Computed properties of Sr2AlInSn3 (C2/m)

This crystal was modelled from Sr2In2Sn3 (C2/m) by making a 2 + 2 superlattice of In and Al (001) planes (on the ordered crystal's own axes).

How was it computed?
Structure relaxed by r2SCAN in the program VASP. Relaxed separately: PBEsol (VASP) and the machine-learned potential SevenNet-l3i5.

Computing times, on virtual CPUs of a shared Intel Xeon server
Method | k-points | One run
r2SCAN (VASP) | 8×8×8 | 9.7 min on 16 CPUs
PBEsol (VASP) | 8×8×8 | 5.7 min on 16 CPUs
SevenNet-l3i5 | n/a | under 1 s on 1 CPU
One run is the wall time to compute the 14-atom cell from scratch, at fixed geometry with those k-points, plus any analysis of its bands, orbitals and charges, which differs between methods.

The density of states is a broadened average over interpolated bands, and can be 20% or more from the value at the Fermi level itself. The k-mesh alone can make changes of about 3% in the density of states, so its trend here is hardly resolved.

Where are the atoms?
data_Sr2AlInSn3
_symmetry_space_group_name_H-M 'C2/m'
_symmetry_Int_Tables_number 12
_cell_length_a 12.068
_cell_length_b 4.562
_cell_length_c 15.537
_cell_angle_alpha 90
_cell_angle_beta 107.85
_cell_angle_gamma 90
loop_
_atom_site_label
_atom_site_fract_x
_atom_site_fract_y
_atom_site_fract_z
Sr1 0.3705 0 0.1116
Sr2 0.3566 0 0.6035
Al1 0.3443 0 0.3739
In1 0.6659 0 0.1213
Sn1 0 0 0
Sn2 0 0 0.5
Sn3 0.1128 0 0.2253
Sn4 0.0996 0 0.7145

What does the calculation predict?
Formation energy (eV/atom): r2SCAN gives −0.419, PBEsol gives −0.423, SevenNet-l3i5 gives −0.376
Volume per atom (Å³): r2SCAN gives 29.08, PBEsol gives 28.05, SevenNet-l3i5 gives 29.57
Bulk modulus (GPa): SevenNet-l3i5 gives 33
Density of states within 0.4 eV of E_F (states/eV per atom): r2SCAN gives 0.37, PBEsol gives 0.40

It has no band gap in r2SCAN.

What is known of its stability?
At 0 K, SevenNet-l3i5 finds it unstable, with imaginary vibration at the zone centre (down to 45i cm⁻¹).